Computed properties of KNa4Br5 (Immm)

This crystal was built from KNa4I5 (Immm) by replacing I by Br.

HSE06: hybrid DFT (our DFT code), gave the structure
r2SCAN: meta-GGA DFT (our DFT code), relaxed for itself
PET-OMat-S: machine-learned potential, relaxed for itself
LAK: meta-GGA DFT (VASP), at the HSE06 geometry

Computing times, on virtual CPUs of a shared AMD EPYC server
Method | k-points | One run
HSE06 (our DFT code) | 5×5×5 | 54 s on 4 CPUs
r2SCAN (our DFT code) | 5×5×5 | 49 s on 1 CPU
LAK (VASP) | 5×5×5 | not given
mBEEF (VASP) | 5×5×5 | not given
HISS+SOC (our DFT code) | 3×3×3 | 1.7 min on 4 CPUs
PET-OMat-S | n/a | under 1 s on 1 CPU
One run is the wall time to compute the 10-atom cell from scratch, at fixed geometry with those k-points, plus any analysis of its bands, orbitals and charges, which differs between methods.

The formation energy's elemental references include the Br2 molecule.

data_KNa4Br5
_symmetry_space_group_name_H-M 'Immm'
_symmetry_Int_Tables_number 71
_cell_length_a 4.306
_cell_length_b 6.207
_cell_length_c 21.709
_cell_angle_alpha 90
_cell_angle_beta 90
_cell_angle_gamma 90
loop_
_atom_site_label
_atom_site_fract_x
_atom_site_fract_y
_atom_site_fract_z
Na1 0 0 0.2044
Na2 0 0 0.3966
K1 0 0 0
Br1 0 0.5 0
Br2 0.5 0 0.111
Br3 0 0.5 0.1989

K has 6 Br at 3.10 to 3.23 Å; Na has 6 Br at 2.96 to 3.11 Å.

At 0 K, PBEsol in our DFT code finds no imaginary vibration at the zone centre.

Property | Method and value
Band gap (eV) | HSE06 gives 5.26, r2SCAN gives 4.87, LAK gives 4.89
Formation energy (eV/atom) | HSE06 gives −1.770, r2SCAN gives −1.915, PET-OMat-S gives −1.711
Volume per atom (Å³) | HSE06 gives 29.01, r2SCAN gives 28.36, PET-OMat-S gives 29.66
Bulk modulus (GPa) | PET-OMat-S gives 17
Harmonic-mean electron mass (m_e) | r2SCAN gives 0.345, LAK gives 0.354
Harmonic-mean hole mass (m_e) | r2SCAN gives 1.16, LAK gives 1.41
Shear modulus (GPa) | PET-OMat-S gives 10
Debye temperature from elasticity (K) | PET-OMat-S gives 195
Highest TO phonon at Γ (cm⁻¹) | PET-OMat-S gives 172

In HSE06 the gap is direct.